Relaxed structures: MgSe

One point defect at a time was put into MgSe: Mg vacancy; Mg-on-Se antisite; Se interstitial. The perfect cell has 36 atoms. Its lattice was held, and the atoms relaxed.

A neutral Mg vacancy in MgSe (P63mc), 36-atom cell, spin-polarized, relaxed in r2SCAN (VASP):
{"group": "R3m", "cell": {"a": 12.647, "c": 20.418}, "sites": [["Mg", "3a", 0, 0, 0.3887], ["Mg", "3a", 0, 0, 0.724], ["Mg", "9b", 0.2207, 0.1103, 0.2212], ["Mg", "9b", 0.2214, 0.1107, 0.556], ["Mg", "9b", 0.2218, 0.4436, 0.5588], ["Mg", "18c", 0.0018, 0.3342, 0.0555], ["Se", "3a", 0, 0, 0.2629], ["Se", "3a", 0, 0, 0.5977], ["Se", "3a", 0, 0, 0.9309], ["Se", "9b", 0.2202, 0.4405, 0.7621], ["Se", "9b", 0.2209, 0.1104, 0.43], ["Se", "9b", 0.2221, 0.111, 0.7649], ["Se", "18c", 0.0009, 0.3324, 0.2629]]}

A neutral Mg vacancy in MgSe (P63mc), 36-atom cell, spin-polarized, relaxed in PBEsol (VASP):
{"group": "R3m", "cell": {"a": 12.658, "c": 20.348}, "sites": [["Mg", "3a", 0, 0, 0.3884], ["Mg", "3a", 0, 0, 0.7246], ["Mg", "9b", 0.2202, 0.1101, 0.2197], ["Mg", "9b", 0.2212, 0.1106, 0.5561], ["Mg", "9b", 0.2216, 0.1108, 0.8936], ["Mg", "18c", 0.0012, 0.3333, 0.056], ["Se", "3a", 0, 0, 0.2623], ["Se", "3a", 0, 0, 0.598], ["Se", "3a", 0, 0, 0.9355], ["Se", "9b", 0.2201, 0.1101, 0.0932], ["Se", "9b", 0.2208, 0.1104, 0.4298], ["Se", "9b", 0.2219, 0.1109, 0.7656], ["Se", "18c", 0.0007, 0.3317, 0.2625]]}

A neutral Se interstitial in MgSe (P63mc), 36-atom cell, relaxed in r2SCAN (VASP):
37
Lattice="3.6509 -6.8059 6.3236 -3.6509 6.8059 6.3236 -7.3019 -6.8059 0" pbc="T T T"
Mg -1.194 -0.063 2.043
Se -1.189 -4.172 2.064
Mg -6.068 -3.387 2.078
Se -6.054 -7.683 2.191
Se -4.814 -11.09 4.18
Se -2.438 -7.612 4.18
Mg -4.828 -6.741 4.18
Se -4.82 -4.182 4.18
Mg -2.388 -3.352 4.18
Se -2.421 -0.798 4.18
Mg -4.842 0.024 4.18
Mg -2.404 3.3 4.18
Se -10.122 -1.13 5.385
Se -6.054 -7.683 6.17
Se -1.166 -10.952 6.295
Se 1.088 -7.583 6.311
Mg -1.27 -6.742 6.293
Se -8.437 -4.322 6.291
Se -1.189 -4.172 6.297
Mg 1.292 -3.461 6.304
Mg -6.068 -3.387 6.283
Se -6.052 -0.817 6.276
Mg -1.194 -0.063 6.318
Mg -6.031 3.484 6.277
Mg -8.346 0.16 6.571
Mg -4.695 -6.646 8.114
Se -4.786 -11.128 8.394
Se -2.401 -7.623 8.409
Se -4.817 -4.146 8.389
Mg -2.38 -3.321 8.407
Se -2.563 -0.778 8.374
Mg -4.921 0.064 8.391
Mg -2.359 3.345 8.38
Se -6.471 -7.936 9.299
Se -1.224 -4.237 10.504
Mg -6.071 -3.391 10.504
Mg -1.294 -0.037 10.504

A neutral Se interstitial in MgSe (P63mc), 36-atom cell, relaxed in PBEsol (VASP):
37
Lattice="3.6539 -6.7827 6.3288 -3.6539 6.7827 6.3288 -7.3079 -6.7827 0" pbc="T T T"
Mg -1.188 -0.085 2.029
Se -1.191 -4.139 2.062
Mg -6.067 -3.383 2.075
Se -6.052 -7.664 2.168
Se -4.817 -11.039 4.184
Se -2.452 -7.569 4.184
Mg -4.85 -6.722 4.184
Se -4.822 -4.163 4.183
Mg -2.39 -3.337 4.184
Se -2.409 -0.784 4.184
Mg -4.836 0.016 4.184
Mg -2.395 3.258 4.184
Se -10.157 -1.162 5.404
Se -6.052 -7.664 6.2
Se -1.157 -10.897 6.292
Se 1.077 -7.535 6.306
Mg -1.292 -6.707 6.303
Se -8.433 -4.32 6.293
Se -1.191 -4.139 6.306
Mg 1.298 -3.465 6.321
Mg -6.067 -3.383 6.292
Se -6.056 -0.815 6.274
Mg -1.188 -0.085 6.339
Mg -6.024 3.488 6.273
Mg -8.358 0.162 6.542
Mg -4.704 -6.621 8.155
Se -4.779 -11.103 8.403
Se -2.402 -7.597 8.423
Se -4.812 -4.114 8.404
Mg -2.37 -3.295 8.423
Se -2.577 -0.752 8.391
Mg -4.945 0.075 8.394
Mg -2.356 3.318 8.375
Se -6.503 -7.945 9.293
Se -1.22 -4.222 10.512
Mg -6.079 -3.368 10.513
Mg -1.291 -0.031 10.513
